Monoclinic Nb4Au from first principles

The starting structure is a calculated one from the Alexandria database (agm005545091).

How was it computed?
Our DFT code relaxed the cell in r2SCAN, with our DFT code's soft PAW datasets, plane waves to 500 eV, Gaussian smearing of 0.1 eV. That geometry also served for the hybrid HSE06 (our DFT code). A copy was also relaxed with PBEsol (our DFT code) and the machine-learned potential PET-MAD-S 1.6.

Computing times, on virtual CPUs of a shared AMD EPYC server
Method | k-points | One run
r2SCAN (our DFT code) | 9×9×15 | 2 min on 1 CPU
r2SCAN (VASP) | 9×9×15 | not given
PBEsol (our DFT code) | 9×9×15 | 82 s on 1 CPU
mBEEF (VASP) | 9×9×15 | not given
r2SCAN (our DFT code, second run) | 9×9×15 | 2 min on 2 CPUs
HSE06 (our DFT code) | 9×9×14 | 50 s on 12 CPUs
HSEsol (our DFT code) | 9×9×14 | 50 s on 12 CPUs
PET-MAD-S 1.6 | n/a | under 1 s on 1 CPU
One run is the wall time to compute the 5-atom cell from scratch, at fixed geometry with those k-points, plus any analysis of its bands, orbitals and charges, which differs between methods.

HSE06 tends to make a metal's bands too wide and its moments too large, so a GGA is often nearer to measurement. The density of states is a broadened average over interpolated bands, and can be 20% or more from the value at the Fermi level itself.

Where are the atoms?
data_Nb4Au
_symmetry_space_group_name_H-M 'C2/m'
_symmetry_Int_Tables_number 12
_cell_length_a 13.591
_cell_length_b 4.796
_cell_length_c 2.743
_cell_angle_alpha 90
_cell_angle_beta 96.37
_cell_angle_gamma 90
loop_
_atom_site_label
_atom_site_fract_x
_atom_site_fract_y
_atom_site_fract_z
Nb1 0.7941 0 0.1849
Nb2 0.3999 0 0.5698
Au1 0 0 0

What does the calculation predict?
Property | r2SCAN | HSE06 | PBEsol | PET-MAD-S 1.6
Formation energy (eV/atom) | −0.043 | n/a | −0.047 | −0.024
Volume per atom (Å³) | 17.77 | n/a | 17.31 | 18.00
Bulk modulus (GPa) | n/a | n/a | 187 | 152
Density of states at E_F (states/eV per atom) | 0.87 | 0.72 | 0.90 | n/a
Shear modulus (GPa) | n/a | n/a | 59 | 43
Debye temperature from elasticity (K) | n/a | n/a | 301 | 261
Highest phonon at Γ (cm⁻¹) | n/a | n/a | 217 | 213

It has no band gap in r2SCAN, and the states at the Fermi level are mainly Nb d. It has none in HSE06 or HSEsol either.

What is known of its stability?
At 0 K, PBEsol finds no imaginary vibration at the zone centre.